Relaxed structures: Na2Sb4O11

One point defect at a time was put into Na2Sb4O11: O vacancy (site 3 of 3); Na vacancy. The perfect cell has 34 atoms. Its lattice was held, and the atoms relaxed.

Na2Sb4O11 (R-3c), relaxed in PBEsol (VASP):
{"group": "R-3c", "cell": {"a": 6.263, "c": 35.783}, "sites": [["Na", "12c", 0, 0, 0.1681], ["O", "12c", 0, 0, 0.0941], ["O", "18e", 0, 0.2591, 0.75], ["O", "36f", 0.0219, 0.2862, 0.5288], ["Sb", "6b", 0, 0, 0], ["Sb", "18e", 0, 0.3609, 0.25]]}

A neutral O vacancy (site 3 of 3) in Na2Sb4O11 (R-3c), 34-atom cell, relaxed in r2SCAN (VASP):
33
Lattice="-3.1176 0 5.3999 -3.1176 0 -5.3999 3.1176 -11.884 1.8" pbc="T T T"
O -2.324 -0.999 -3.843
Sb -0.005 -11.851 -3.581
Sb -2.314 -2.937 -3.538
O -2.455 -4.884 -3.331
O -0.959 -10.829 -2.152
O -1.449 -6.963 -1.951
Sb -1.14 -8.896 -1.939
O -2.981 -2.593 -1.666
O -2.234 -4.922 -0.372
Sb -1.522 -3.03 -0.334
O -1.679 -0.996 -0.102
Na 0.028 -11.816 0.046
O -1.614 -8.854 0.002
Na -0.043 -6.167 0.005
O -4.391 -3.182 0.261
O 0.774 -8.924 1.379
O -3.142 -8.556 1.799
Na -3.188 -5.818 1.774
O -1.3 -2.905 1.823
Na -3.089 -0.051 1.786
O -1.409 -10.841 1.912
Sb -1.144 -8.903 1.945
O -0.992 -6.971 2.176
O -3.764 -3.01 2.976
O -0.017 -9.258 3.601
Sb -0.056 -5.948 3.61
O -1.793 -4.917 3.664
Sb -1.873 -2.96 3.755
O -2.333 -8.892 4.009
O -2.165 -1.034 3.987
O -0.809 -6.971 5.151
Sb -0.896 -8.908 5.401
O -0.729 -10.837 5.653

A neutral O vacancy (site 3 of 3) in Na2Sb4O11 (R-3c), 34-atom cell, relaxed in PBEsol (VASP):
33
Lattice="-3.1315 0 5.4239 -3.1315 0 -5.4239 3.1315 -11.9275 1.808" pbc="T T T"
O -2.325 -0.999 -3.858
Sb -0.005 -11.895 -3.597
Sb -2.344 -2.95 -3.56
O -2.466 -4.909 -3.358
O -0.959 -10.878 -2.15
Sb -1.148 -8.93 -1.958
O -1.445 -6.983 -1.958
O -3.005 -2.578 -1.675
O -2.229 -4.941 -0.382
Sb -1.539 -3.033 -0.347
O -1.693 -0.993 -0.104
Na 0.028 -11.838 0.043
O -1.635 -8.889 0
Na -0.036 -6.183 0
O -4.391 -3.206 0.271
O 0.787 -8.96 1.397
O -3.153 -8.567 1.806
Na -3.185 -5.83 1.778
O -1.321 -2.916 1.835
Na -3.104 -0.06 1.801
O -1.405 -10.891 1.913
Sb -1.151 -8.938 1.96
O -0.994 -6.99 2.172
O -3.809 -3.035 3.036
O -0.015 -9.315 3.616
Sb -0.054 -5.973 3.622
O -1.808 -4.946 3.682
Sb -1.879 -2.974 3.782
O -2.334 -8.925 4.013
O -2.183 -1.035 3.998
O -0.815 -6.989 5.178
Sb -0.888 -8.941 5.424
O -0.739 -10.884 5.673

A neutral Na vacancy in Na2Sb4O11 (R-3c), 34-atom cell, spin-polarized, relaxed in r2SCAN (VASP):
{"group": "R3", "cell": {"a": 6.235, "c": 35.652}, "sites": [["Na", "3a", 0, 0, 0.1676], ["Na", "3a", 0, 0, 0.3323], ["Na", "3a", 0, 0, 0.8318], ["O", "3a", 0, 0, 0.0938], ["O", "3a", 0, 0, 0.4066], ["O", "3a", 0, 0, 0.5933], ["O", "3a", 0, 0, 0.9057], ["O", "9b", 0, 0.7434, 0.2497], ["O", "9b", 0.0001, 0.257, 0.7508], ["O", "9b", 0.0215, 0.2844, 0.5289], ["O", "9b", 0.0321, 0.7466, 0.0293], ["O", "9b", 0.0686, 0.3907, 0.6373], ["O", "9b", 0.0704, 0.6891, 0.1378], ["Sb", "3a", 0, 0, 0.0002], ["Sb", "3a", 0, 0, 0.4998], ["Sb", "9b", 0.0005, 0.3612, 0.2499], ["Sb", "9b", 0.0005, 0.6431, 0.75]]}

A neutral Na vacancy in Na2Sb4O11 (R-3c), 34-atom cell, spin-polarized, relaxed in PBEsol (VASP):
{"group": "R3", "cell": {"a": 6.263, "c": 35.783}, "sites": [["Na", "3a", 0, 0, 0.1679], ["Na", "3a", 0, 0, 0.3321], ["Na", "3a", 0, 0, 0.8316], ["O", "3a", 0, 0, 0.0946], ["O", "3a", 0, 0, 0.406], ["O", "3a", 0, 0, 0.5941], ["O", "3a", 0, 0, 0.9048], ["O", "9b", 0.0001, 0.7408, 0.2495], ["O", "9b", 0.0194, 0.2847, 0.5287], ["O", "9b", 0.0307, 0.7443, 0.029], ["O", "9b", 0.0655, 0.3903, 0.6375], ["O", "9b", 0.0681, 0.6872, 0.138], ["O", "9b", 0.0737, 0.407, 0.4177], ["Sb", "3a", 0, 0, 0.0002], ["Sb", "3a", 0, 0, 0.4998], ["Sb", "9b", 0.0004, 0.3632, 0.25], ["Sb", "9b", 0.0007, 0.6415, 0.7499]]}
